Relaxed structures: Bi4S3Te3

In a sheet of Bi4S3Te3, every S atom was replaced by O or Se. Each began in the structure of Bi4S3Te3, and the atoms and the in-plane lattice relaxed within its symmetry.

A sheet of Bi4O3Te3, unstable to distortion according to a learned potential, relaxed in PBE:
10
Lattice="-7.1134 0 0 0 -3.9817 0 0 0 19.8318" pbc="T T F"
Te -5.712 -1.991 6.373
O -2.363 0 7.263
Bi -1.319 -1.991 7.867
Bi -4.381 0 8.307
O -3.557 -1.991 9.916
Te 0 0 9.916
Bi -2.733 0 11.525
Bi -5.795 -1.991 11.965
O -4.751 0 12.569
Te -1.401 -1.991 13.459

A sheet of Bi4Se3Te3, relaxed in PBE:
10
Lattice="-7.4671 0 0 0 -4.3095 0 0 0 20.5367" pbc="T T F"
Te -6.204 -2.155 6.548
Se -2.502 0 6.701
Bi -1.32 -2.155 8.227
Bi -4.895 0 8.296
Se -3.734 -2.155 10.268
Te 0 0 10.268
Bi -2.572 0 12.241
Bi -6.147 -2.155 12.31
Se -4.965 0 13.836
Te -1.264 -2.155 13.989

A sheet of Bi4Se3Te3, held on the lattice of Bi4S3Te3, relaxed in PBE:
10
Lattice="-7.3649 0 0 0 -4.246 0 0 0 20.2589" pbc="T T F"
Te -6.119 -2.123 6.356
Se -2.469 0 6.504
Bi -1.3 -2.123 8.06
Bi -4.83 0 8.135
Se -3.682 -2.123 10.129
Te 0 0 10.129
Bi -2.535 0 12.124
Bi -6.065 -2.123 12.199
Se -4.896 0 13.754
Te -1.246 -2.123 13.903
